Relaxed structures: Al2InGa3Sb6

Films of Al2InGa3Sb6 with (010) faces were cut to different thicknesses. Each has the bulk's composition, and bare surfaces. Indices refer to the conventional cell of the ordered crystal (Cm). On the hexagonal axes of the simpler crystal in which Al and In aren't told apart, (010) is of the type {11-20}. The in-plane lattice was held at the bulk's, and all atoms relaxed.

The (010) surface of Al2InGa3Sb6 (Cm), 6.6 Å film, relaxed in r2SCAN:
12
Lattice="7.6205 0.0018 0 -2.532 7.177 0 0 0 17.5706" pbc="T T F"
Sb 3.867 2.667 6.2
Sb -1.302 6.3 6.385
Al 3.612 0.154 7.02
Ga 6.148 3.726 7.006
Sb 0.097 2.529 8.785
In 2.809 3.386 8.785
Sb 2.742 6.234 8.785
Ga -2.304 7.023 8.785
Al 3.612 0.154 10.551
Ga 6.148 3.726 10.565
Sb -1.302 6.3 11.186
Sb 3.867 2.667 11.371

The (010) surface of Al2InGa3Sb6 (Cm), 6.6 Å film, relaxed in PBEsol:
12
Lattice="7.5938 0.0001 0 -2.5247 7.1493 0 0 0 17.5706" pbc="T T F"
Sb 3.85 2.663 6.204
Sb -1.311 6.284 6.387
Ga 6.125 3.716 7.028
Al 3.587 0.163 7.056
Sb 0.105 2.506 8.785
In 2.815 3.351 8.785
Sb 2.744 6.194 8.785
Ga -2.281 6.98 8.785
Al 3.587 0.163 10.515
Ga 6.125 3.716 10.543
Sb -1.311 6.284 11.184
Sb 3.85 2.663 11.367

The (010) surface of Al2InGa3Sb6 (Cm), 13.1 Å film, relaxed in r2SCAN:
24
Lattice="7.6205 0.0018 0 -2.532 7.177 0 0 0 24.1369" pbc="T T F"
Sb 3.827 2.702 6.115
Sb -1.35 6.33 6.398
Al 3.528 0.243 7.069
Ga 6.041 3.773 7.077
In 2.66 3.497 8.598
Ga -2.433 7.112 8.72
Sb -0.002 2.596 8.83
Sb 2.651 6.308 8.796
Sb -1.185 6.226 10.935
Sb 3.931 2.605 10.988
Ga -1.191 3.541 11.042
Al 1.363 7.109 11.011
Al 2.629 3.52 13.125
Sb 2.665 6.194 13.149
Ga -2.457 7.129 13.095
Sb 0.081 2.637 13.202
Sb 3.917 2.719 15.341
Sb -1.268 6.184 15.307
Ga -1.167 3.524 15.417
In 1.394 7.086 15.539
Ga 7.307 0.184 17.06
Al 2.262 3.831 17.068
Sb -0.084 2.742 17.739
Sb 2.561 6.29 18.022

The (010) surface of Al2InGa3Sb6 (Cm), 13.1 Å film, relaxed in PBEsol:
24
Lattice="7.5938 0.0001 0 -2.5247 7.1493 0 0 0 24.1369" pbc="T T F"
Sb 3.81 2.696 6.124
Sb -1.352 6.309 6.418
Al 3.502 0.256 7.123
Ga 6.012 3.76 7.113
In 2.654 3.477 8.598
Ga -2.42 7.08 8.734
Sb 0.003 2.581 8.849
Sb 2.648 6.275 8.821
Sb -1.182 6.2 10.937
Sb 3.919 2.593 10.975
Ga -1.186 3.528 11.047
Al 1.358 7.076 11.025
Al 2.62 3.501 13.112
Ga -2.448 7.103 13.09
Sb 0.081 2.626 13.2
Sb 2.657 6.168 13.162
Sb 3.91 2.701 15.315
Sb -1.26 6.156 15.288
Ga -1.158 3.506 15.403
In 1.392 7.052 15.539
Ga 7.274 0.185 17.024
Al 2.24 3.831 17.014
Sb -0.09 2.734 17.719
Sb 2.548 6.27 18.013

The (010) surface of Al2InGa3Sb6 (Cm), 19.7 Å film, relaxed in r2SCAN:
36
Lattice="7.6205 0.0018 0 -2.532 7.177 0 0 0 30.7031" pbc="T T F"
Sb 3.797 2.731 6.106
Sb -1.383 6.352 6.398
Al 3.501 0.265 7.039
Ga 6.015 3.793 7.071
In 2.638 3.515 8.598
Ga -2.457 7.129 8.728
Sb -0.027 2.614 8.825
Sb 2.626 6.327 8.752
Sb -1.213 6.245 10.95
Sb 3.904 2.625 10.992
Ga -1.216 3.559 11.033
Al 1.331 7.131 10.952
Al 2.605 3.544 13.136
Sb 2.65 6.204 13.058
Ga -2.483 7.138 13.129
Sb 0.066 2.646 13.186
Sb 3.872 2.758 15.352
Ga -1.218 3.555 15.352
Sb -1.321 6.214 15.352
In 1.328 7.137 15.352
Sb 0.066 2.646 17.517
Al 2.605 3.544 17.567
Sb 2.65 6.204 17.645
Ga -2.483 7.138 17.574
Sb 3.904 2.625 19.711
Ga -1.216 3.559 19.67
Sb -1.213 6.245 19.753
Al 1.331 7.131 19.751
Sb -0.027 2.614 21.878
Sb 2.626 6.327 21.951
Ga -2.457 7.129 21.975
In 2.638 3.515 22.105
Ga 6.015 3.793 23.632
Al 3.501 0.265 23.665
Sb -1.383 6.352 24.305
Sb 3.797 2.731 24.597

The (010) surface of Al2InGa3Sb6 (Cm), 19.7 Å film, relaxed in PBEsol:
36
Lattice="7.5938 0.0001 0 -2.5247 7.1493 0 0 0 30.7031" pbc="T T F"
Sb 3.779 2.728 6.132
Sb -1.387 6.331 6.433
Al 3.474 0.28 7.103
Ga 5.985 3.78 7.123
In 2.632 3.494 8.619
Sb 2.624 6.295 8.783
Ga -2.443 7.096 8.759
Sb -0.022 2.599 8.858
Sb 3.893 2.614 11
Sb -1.211 6.219 10.97
Al 1.325 7.1 10.969
Ga -1.21 3.547 11.053
Al 2.596 3.526 13.142
Sb 2.64 6.179 13.072
Ga -2.475 7.111 13.139
Sb 0.066 2.633 13.198
Sb 3.861 2.744 15.352
Ga -1.213 3.541 15.352
Sb -1.316 6.189 15.352
In 1.32 7.108 15.352
Sb 0.066 2.633 17.505
Al 2.596 3.526 17.561
Sb 2.64 6.179 17.631
Ga -2.475 7.111 17.564
Sb 3.893 2.614 19.703
Ga -1.21 3.547 19.65
Sb -1.211 6.219 19.733
Al 1.325 7.1 19.735
Sb -0.022 2.599 21.845
Sb 2.624 6.295 21.921
Ga -2.443 7.096 21.944
In 2.632 3.494 22.084
Al 3.474 0.28 23.6
Ga 5.985 3.78 23.58
Sb -1.387 6.331 24.27
Sb 3.779 2.728 24.571
